WMoRu4Cu2 (Amm2)

WMoRu4Cu2 was modelled from WMoRu4Ag2 (Amm2; itself made from WRu3 by substitution) by replacing Ag by Cu.

Method
r2SCAN: meta-GGA DFT (our DFT code), gave the structure
PBEsol: plane-wave DFT (our DFT code), relaxed for itself

Computing times, on virtual CPUs of a shared AMD EPYC server
Method | k-points | One run
r2SCAN (our DFT code) | 9×8×8 | 2.2 min on 1 CPU
PBEsol (our DFT code) | 9×8×8 | 92 s on 1 CPU
LAK (VASP) | 9×8×8 | not given
HSE06 (our DFT code) | 7×7×7 | 1.7 min on 6 CPUs
One run is the wall time to compute the 8-atom cell from scratch, at fixed geometry with those k-points, plus any analysis of its bands, orbitals and charges, which differs between methods.

The resistivity is only the part that phonons cause in a perfect, ordered crystal, by the Boltzmann equation with harmonic phonons and no thermal expansion. In tests, half of 74 compounds measured 1.1 to 2 times r2SCAN's value, or 1.2 to 2.1 times PBEsol's, in part from their defects. A quarter measured more, carbides often several times as much, and a few about a third less than was computed. Spin-orbit coupling is left out, and can matter with W: in tests with Ta, W, Re, Ir and Pt, leaving it out put the resistivity 4 to 36% low. With a mean free path under about 3 nm a real metal's resistivity begins to saturate. That is left out, and may be why PBEsol puts titanium's and vanadium's about 25% high. Vanadium's is 60% high in r2SCAN, which makes its coupling too strong. The mean over directions is the inverse of the mean conductivity, and is near a polycrystal's value.

Structure
The crystal is orthorhombic (Amm2). Its primitive cell in POSCAR format:
WMoRu4Cu2
1.0
4.332 0 0
0 2.7689 4.5097
0 -2.7689 4.5097
Mo Ru Cu W
1 4 2 1
Direct
0 0.6587 0.6587
0.5 0.8496 0.3338
0.5 0.3338 0.8496
0 0.1503 0.6659
0 0.6659 0.1503
0.5 0.8379 0.8379
0 0.1614 0.1614
0.5 0.3424 0.3424

Properties
Property | Method and value
Formation energy (eV/atom) | r2SCAN gives 0.091, PBEsol gives 0.093
Volume per atom (Å³) | r2SCAN gives 13.52, PBEsol gives 13.34
Resistivity from phonons at 300 K (mean over directions), in μΩ cm | r2SCAN gives 47.0, PBEsol gives 42.0
Bulk modulus (GPa) | PBEsol gives 293

It has no band gap in r2SCAN, and the states at the Fermi level are mainly Ru d. It has none in HSE06 either.

Stability
At 0 K, r2SCAN finds no imaginary vibration in a supercell of 96 atoms. In r2SCAN it is unstable against its elements.